Relaxed structures: In2PSb

One point defect at a time was put into In2PSb: Sb vacancy (site 2 of 2); In-on-Sb antisite (site 2 of 2). The perfect cell has 32 atoms. Its lattice was held, and the atoms relaxed.

In2PSb (P3m1), relaxed in r2SCAN (VASP):
{"group": "P3m1", "cell": {"a": 4.397, "c": 14.5}, "sites": [["In", "1a", 0, 0, 0.2512], ["In", "1a", 0, 0, 0.7503], ["In", "1c", "2/3", "1/3", 0.5221], ["In", "1c", "2/3", "1/3", 0.9788], ["P", "1a", 0, 0, 0.9282], ["P", "1c", "2/3", "1/3", 0.6986], ["Sb", "1a", 0, 0, 0.4455], ["Sb", "1c", "2/3", "1/3", 0.1754]]}

In2PSb (P3m1), relaxed in PBE (Quantum ESPRESSO):
{"group": "P3m1", "cell": {"a": 4.439, "c": 14.62}, "sites": [["In", "1a", 0, 0, 0.2499], ["In", "1a", 0, 0, 0.7489], ["In", "1c", "2/3", "1/3", 0.0222], ["In", "1c", "2/3", "1/3", 0.4772], ["P", "1a", 0, 0, 0.0717], ["P", "1c", "2/3", "1/3", 0.3009], ["Sb", "1a", 0, 0, 0.5542], ["Sb", "1c", "2/3", "1/3", 0.8249]]}

In2PSb (P3m1), relaxed in PBEsol (CP2K):
{"group": "P3m1", "cell": {"a": 4.401, "c": 14.512}, "sites": [["In", "1a", 0, 0, 0.2499], ["In", "1a", 0, 0, 0.7489], ["In", "1c", "2/3", "1/3", 0.0227], ["In", "1c", "2/3", "1/3", 0.4766], ["P", "1a", 0, 0, 0.0718], ["P", "1c", "2/3", "1/3", 0.3003], ["Sb", "1a", 0, 0, 0.5542], ["Sb", "1c", "2/3", "1/3", 0.8256]]}

A neutral Sb vacancy (site 2 of 2) in In2PSb (P3m1), 32-atom cell, relaxed in r2SCAN (VASP):
{"group": "P3m1", "cell": {"a": 8.793, "c": 14.5}, "sites": [["In", "1a", 0, 0, 0.5296], ["In", "1a", 0, 0, 0.9403], ["In", "1c", "2/3", "1/3", 0.238], ["In", "1c", "2/3", "1/3", 0.7529], ["In", "3d", 0.1312, 0.2623, 0.2435], ["In", "3d", 0.17, 0.3401, 0.7521], ["In", "3d", 0.5008, 0.0016, 0.5189], ["In", "3d", 0.5033, 0.0065, 0.9907], ["P", "1a", 0, 0, 0.7076], ["P", "1c", "2/3", "1/3", 0.9306], ["P", "3d", 0.1698, 0.3397, 0.9317], ["P", "3d", 0.5006, 0.0011, 0.6973], ["Sb", "1c", "2/3", "1/3", 0.4382], ["Sb", "3d", 0.0177, 0.5089, 0.1856], ["Sb", "3d", 0.1642, 0.3284, 0.4427]]}

A neutral Sb vacancy (site 2 of 2) in In2PSb (P3m1), 32-atom cell, relaxed in PBE (Quantum ESPRESSO):
{"group": "P3m1", "cell": {"a": 8.877, "c": 14.62}, "sites": [["In", "1a", 0, 0, 0.5308], ["In", "1a", 0, 0, 0.9357], ["In", "1c", "2/3", "1/3", 0.2351], ["In", "1c", "2/3", "1/3", 0.7527], ["In", "3d", 0.1326, 0.2653, 0.2461], ["In", "3d", 0.1702, 0.3404, 0.7512], ["In", "3d", 0.5022, 0.0044, 0.5201], ["In", "3d", 0.5029, 0.0059, 0.9891], ["P", "1a", 0, 0, 0.709], ["P", "1c", "2/3", "1/3", 0.9308], ["P", "3d", 0.1699, 0.3399, 0.931], ["P", "3d", 0.5009, 0.0017, 0.6979], ["Sb", "1c", "2/3", "1/3", 0.4365], ["Sb", "3d", 0.0188, 0.5094, 0.1846], ["Sb", "3d", 0.1648, 0.3297, 0.4446]]}

A neutral Sb vacancy (site 2 of 2) in In2PSb (P3m1), 32-atom cell, relaxed in PBEsol (CP2K):
{"group": "P3m1", "cell": {"a": 8.803, "c": 14.512}, "sites": [["In", "1a", 0, 0, 0.5319], ["In", "1a", 0, 0, 0.9394], ["In", "1c", "2/3", "1/3", 0.2336], ["In", "1c", "2/3", "1/3", 0.7541], ["In", "3d", 0.1239, 0.2478, 0.239], ["In", "3d", 0.1698, 0.3396, 0.7527], ["In", "3d", 0.5003, 0.0006, 0.5213], ["In", "3d", 0.503, 0.006, 0.9915], ["P", "1a", 0, 0, 0.7092], ["P", "1c", "2/3", "1/3", 0.932], ["P", "3d", 0.17, 0.3401, 0.9324], ["P", "3d", 0.5007, 0.0014, 0.6988], ["Sb", "1c", "2/3", "1/3", 0.4351], ["Sb", "3d", 0.025, 0.5125, 0.1875], ["Sb", "3d", 0.1634, 0.3267, 0.4398]]}

A neutral In-on-Sb antisite (site 2 of 2) in In2PSb (P3m1), 32-atom cell, relaxed in r2SCAN (VASP):
{"group": "P3m1", "cell": {"a": 8.793, "c": 14.5}, "sites": [["In", "1a", 0, 0, 0.1668], ["In", "1a", 0, 0, 0.5228], ["In", "1a", 0, 0, 0.979], ["In", "1c", "2/3", "1/3", 0.2431], ["In", "1c", "2/3", "1/3", 0.7535], ["In", "3d", 0.0035, 0.5018, 0.9783], ["In", "3d", 0.1617, 0.3234, 0.2562], ["In", "3d", 0.1674, 0.3347, 0.7492], ["In", "3d", 0.503, 0.0061, 0.5234], ["P", "1a", 0, 0, 0.6987], ["P", "1c", "2/3", "1/3", 0.9307], ["P", "3d", 0.1673, 0.3345, 0.9252], ["P", "3d", 0.5014, 0.0027, 0.6986], ["Sb", "1c", "2/3", "1/3", 0.4394], ["Sb", "3d", 0.0072, 0.5036, 0.1759], ["Sb", "3d", 0.1684, 0.3367, 0.4486]]}

A neutral In-on-Sb antisite (site 2 of 2) in In2PSb (P3m1), 32-atom cell, relaxed in PBE (Quantum ESPRESSO):
{"group": "P3m1", "cell": {"a": 8.877, "c": 14.62}, "sites": [["In", "1a", 0, 0, 0.1641], ["In", "1a", 0, 0, 0.5242], ["In", "1a", 0, 0, 0.9762], ["In", "1c", "2/3", "1/3", 0.2411], ["In", "1c", "2/3", "1/3", 0.7539], ["In", "3d", 0.0033, 0.5017, 0.978], ["In", "3d", 0.1607, 0.3214, 0.2565], ["In", "3d", 0.1675, 0.335, 0.7491], ["In", "3d", 0.5036, 0.0071, 0.5242], ["P", "1a", 0, 0, 0.6997], ["P", "1c", "2/3", "1/3", 0.9309], ["P", "3d", 0.1674, 0.3348, 0.925], ["P", "3d", 0.5015, 0.003, 0.6992], ["Sb", "1c", "2/3", "1/3", 0.4384], ["Sb", "3d", 0.0086, 0.5043, 0.176], ["Sb", "3d", 0.1683, 0.3366, 0.4493]]}

A neutral In-on-Sb antisite (site 2 of 2) in In2PSb (P3m1), 32-atom cell, relaxed in PBEsol (CP2K):
{"group": "P3m1", "cell": {"a": 8.803, "c": 14.512}, "sites": [["In", "1a", 0, 0, 0.2384], ["In", "1a", 0, 0, 0.7547], ["In", "1b", "1/3", "2/3", 0.1607], ["In", "1b", "1/3", "2/3", 0.526], ["In", "1b", "1/3", "2/3", 0.9734], ["In", "3d", 0.0173, 0.5086, 0.2563], ["In", "3d", 0.3247, 0.1623, 0.5252], ["In", "3d", 0.3364, 0.1682, 0.9778], ["In", "3d", 0.501, 0.002, 0.749], ["P", "1a", 0, 0, 0.9319], ["P", "1b", "1/3", "2/3", 0.7014], ["P", "3d", 0.3301, 0.165, 0.7001], ["P", "3d", 0.5009, 0.0017, 0.9251], ["Sb", "1a", 0, 0, 0.4365], ["Sb", "3d", 0.3446, 0.1723, 0.1759], ["Sb", "3d", 0.5016, 0.0032, 0.4495]]}
